Computed properties of Mg2Sn2PAs3 (Amm2)

This crystal was built from Mg2Sn2PAs3 (C2) by rearranging the Mg and Sn atoms into a pattern of space group Amm2.

Method
VASP relaxed the cell in r2SCAN, with PBE PAW potentials (Mg, P, As, Sn_d), a 450 eV cutoff, Gaussian smearing of 0.02 eV. A copy was also relaxed with PBEsol (VASP) and the machine-learned potential MACE-MPA-0.

Computing times, on virtual CPUs of a shared Intel Xeon server
Method | k-points | One run
r2SCAN (VASP) | 4×4×3 | not given
r2SCAN (GPAW) | 4×4×3 | 24 min on 8 CPUs
PBEsol (VASP) | 4×4×3 | not given
mBJ (VASP) | 4×4×3 | not given
HSE06 (VASP) | 2×2×2 | not given
HSE12s (VASP) | 2×2×2 | not given
MACE-MPA-0 | n/a | under 1 s on 1 CPU
One run is the wall time to compute the 16-atom cell from scratch, at fixed geometry with those k-points, plus any analysis of its bands, orbitals and charges, which differs between methods.

The formation energy's elemental references include orthorhombic P.

Structure
The crystal is orthorhombic (Amm2). Its primitive cell in POSCAR format:
Mg2Sn2PAs3
1.0
6.689 -2.9971 0.0201
3.9872 2.9971 5.3708
-2.7219 -6.0386 5.3904
Mg Sn P As
4 4 2 6
Direct
0.7632 0.4636 0.3701
0.763 0.0128 0.1311
0.2138 0.013 0.3701
0.763 0.0128 0.6091
0.2458 0.0165 0.8701
0.2446 0.4944 0.6179
0.7667 0.4956 0.8701
0.2446 0.4944 0.1223
0.3791 0.6289 0.8701
0.8672 0.117 0.3701
0.8695 0.1193 0.8701
0.3792 0.629 0.3701
0.8661 0.6347 0.1248
0.3849 0.1159 0.6154
0.3849 0.1159 0.1248
0.8661 0.6347 0.6154

Properties
Property | r2SCAN | PBEsol | MACE-MPA-0
Formation energy (eV/atom) | −0.349 | −0.213 | −0.262
Volume per atom (Å³) | 27.06 | 26.94 | 27.72
Bulk modulus (GPa) | n/a | n/a | 46

It has no band gap in r2SCAN.

Stability
At 0 K, MACE-MPA-0 finds no imaginary vibration at the zone centre. In r2SCAN another ordering, of space group P1, lies 67 meV/atom lower.